Relaxed structures: Sr2Ag2Al

In Sr2Ag2Al, every Sr atom was replaced by Na, Ca or Ba. Each began in the structure of Sr2Ag2Al, and the atoms and the lattice relaxed within its symmetry.

Sr2Ag2Al (Immm), relaxed in r2SCAN (our DFT code):
{"group": "Immm", "cell": {"a": 4.619, "b": 6.018, "c": 9.771}, "sites": [["Ag", "4g", 0, 0.2507, 0], ["Al", "2b", 0, 0.5, 0.5], ["Sr", "4i", 0, 0, 0.3035]]}

Sr2Ag2Al (Immm), relaxed in rVV10 (VASP):
{"group": "Immm", "cell": {"a": 4.516, "b": 6.274, "c": 9.781}, "sites": [["Ag", "4g", 0, 0.258, 0], ["Al", "2b", 0, 0.5, 0.5], ["Sr", "4i", 0, 0, 0.3001]]}

Sr2Ag2Al (Immm), relaxed in TM (VASP):
{"group": "Immm", "cell": {"a": 4.604, "b": 5.929, "c": 9.698}, "sites": [["Ag", "4g", 0, 0.2524, 0], ["Al", "2b", 0, 0.5, 0.5], ["Sr", "4i", 0, 0, 0.3023]]}

Sr2Ag2Al (Immm), relaxed in r2SCAN+SOC (our DFT code):
{"group": "Immm", "cell": {"a": 4.616, "b": 6.017, "c": 9.773}, "sites": [["Ag", "4g", 0, 0.2505, 0], ["Al", "2b", 0, 0.5, 0.5], ["Sr", "4i", 0, 0, 0.3036]]}

Na2Ag2Al (Immm), relaxed in PBEsol (our DFT code):
{"group": "Immm", "cell": {"a": 4.31, "b": 5.543, "c": 9.476}, "sites": [["Ag", "4g", 0, 0.2548, 0], ["Al", "2b", 0, 0.5, 0.5], ["Na", "4i", 0, 0, 0.3007]]}

Na2Ag2Al (Immm), relaxed in r2SCAN+SOC (our DFT code):
{"group": "Immm", "cell": {"a": 4.33, "b": 5.603, "c": 9.484}, "sites": [["Ag", "4g", 0, 0.2544, 0], ["Al", "2b", 0, 0.5, 0.5], ["Na", "4i", 0, 0, 0.3016]]}

Na2Ag2Al (Immm), relaxed in HSE06 (our DFT code):
{"group": "Immm", "cell": {"a": 4.341, "b": 5.715, "c": 9.598}, "sites": [["Ag", "4g", 0, 0.253, 0], ["Al", "2b", 0, 0.5, 0.5], ["Na", "4i", 0, 0, 0.3013]]}

Na2Ag2Al (Immm), relaxed in HSE12s (our DFT code):
{"group": "Immm", "cell": {"a": 4.356, "b": 5.749, "c": 9.593}, "sites": [["Ag", "4g", 0, 0.2528, 0], ["Al", "2b", 0, 0.5, 0.5], ["Na", "4i", 0, 0, 0.3016]]}

Ca2Ag2Al (Immm), relaxed in r2SCAN+SOC (our DFT code):
{"group": "Immm", "cell": {"a": 4.482, "b": 5.824, "c": 9.167}, "sites": [["Ag", "4g", 0, 0.2573, 0], ["Al", "2b", 0, 0.5, 0.5], ["Ca", "4i", 0, 0, 0.3024]]}

Ca2Ag2Al (Immm), relaxed in HSE06 (our DFT code):
{"group": "Immm", "cell": {"a": 4.535, "b": 5.866, "c": 9.248}, "sites": [["Ag", "4g", 0, 0.2544, 0], ["Al", "2b", 0, 0.5, 0.5], ["Ca", "4i", 0, 0, 0.3032]]}

Ca2Ag2Al (Immm), relaxed in HSE12s (our DFT code):
{"group": "Immm", "cell": {"a": 4.549, "b": 5.887, "c": 9.264}, "sites": [["Ag", "4g", 0, 0.2545, 0], ["Al", "2b", 0, 0.5, 0.5], ["Ca", "4i", 0, 0, 0.3029]]}

Ba2Ag2Al (Immm), relaxed in PBEsol (our DFT code):
{"group": "Immm", "cell": {"a": 4.696, "b": 5.963, "c": 10.208}, "sites": [["Ag", "4g", 0, 0.2449, 0], ["Al", "2b", 0, 0.5, 0.5], ["Ba", "4i", 0, 0, 0.3051]]}

Ba2Ag2Al (Immm), relaxed in rVV10 (VASP):
{"group": "Immm", "cell": {"a": 4.747, "b": 6.312, "c": 10.259}, "sites": [["Ag", "4g", 0, 0.2439, 0], ["Al", "2b", 0, 0.5, 0.5], ["Ba", "4i", 0, 0, 0.3048]]}

Ba2Ag2Al (Immm), relaxed in TM (VASP):
{"group": "Immm", "cell": {"a": 4.76, "b": 5.94, "c": 10.23}, "sites": [["Ag", "4g", 0, 0.246, 0], ["Al", "2b", 0, 0.5, 0.5], ["Ba", "4i", 0, 0, 0.3037]]}

Ba2Ag2Al (Immm), relaxed in r2SCAN+SOC (our DFT code):
{"group": "Immm", "cell": {"a": 4.724, "b": 6.283, "c": 10.297}, "sites": [["Ag", "4g", 0, 0.2313, 0], ["Al", "2b", 0, 0.5, 0.5], ["Ba", "4i", 0, 0, 0.3092]]}

Ba2Ag2Al (Immm), relaxed in HSE06 (our DFT code):
{"group": "Immm", "cell": {"a": 4.77, "b": 6.334, "c": 10.361}, "sites": [["Ag", "4g", 0, 0.2324, 0], ["Al", "2b", 0, 0.5, 0.5], ["Ba", "4i", 0, 0, 0.3083]]}

Ba2Ag2Al (Immm), relaxed in HSE12s (our DFT code):
{"group": "Immm", "cell": {"a": 4.793, "b": 6.34, "c": 10.369}, "sites": [["Ag", "4g", 0, 0.233, 0], ["Al", "2b", 0, 0.5, 0.5], ["Ba", "4i", 0, 0, 0.3078]]}

Ba2Ag2Al (Immm), held on the lattice of Sr2Ag2Al, relaxed in r2SCAN (our DFT code):
{"group": "Immm", "cell": {"a": 4.621, "b": 6.017, "c": 9.771}, "sites": [["Ag", "4g", 0, 0.2486, 0], ["Al", "2b", 0, 0.5, 0.5], ["Ba", "4i", 0, 0, 0.3017]]}

Ba2Ag2Al (Immm), held on the lattice of Sr2Ag2Al, relaxed in PBEsol (our DFT code):
{"group": "Immm", "cell": {"a": 4.547, "b": 5.942, "c": 9.699}, "sites": [["Ag", "4g", 0, 0.2514, 0], ["Al", "2b", 0, 0.5, 0.5], ["Ba", "4i", 0, 0, 0.3009]]}

Ba2Ag2Al (Immm), held on the lattice of Sr2Ag2Al, relaxed in r2SCAN+SOC (our DFT code):
{"group": "Immm", "cell": {"a": 4.617, "b": 6.016, "c": 9.773}, "sites": [["Ag", "4g", 0, 0.2485, 0], ["Al", "2b", 0, 0.5, 0.5], ["Ba", "4i", 0, 0, 0.3017]]}

Ba2Ag2Al (Immm), held on the lattice of Sr2Ag2Al, relaxed in HSE06 (our DFT code):
{"group": "Immm", "cell": {"a": 4.665, "b": 6.075, "c": 9.837}, "sites": [["Ag", "4g", 0, 0.2476, 0], ["Al", "2b", 0, 0.5, 0.5], ["Ba", "4i", 0, 0, 0.302]]}

Ba2Ag2Al (Immm), held on the lattice of Sr2Ag2Al, relaxed in HSE12s (our DFT code):
{"group": "Immm", "cell": {"a": 4.681, "b": 6.093, "c": 9.842}, "sites": [["Ag", "4g", 0, 0.2477, 0], ["Al", "2b", 0, 0.5, 0.5], ["Ba", "4i", 0, 0, 0.3018]]}
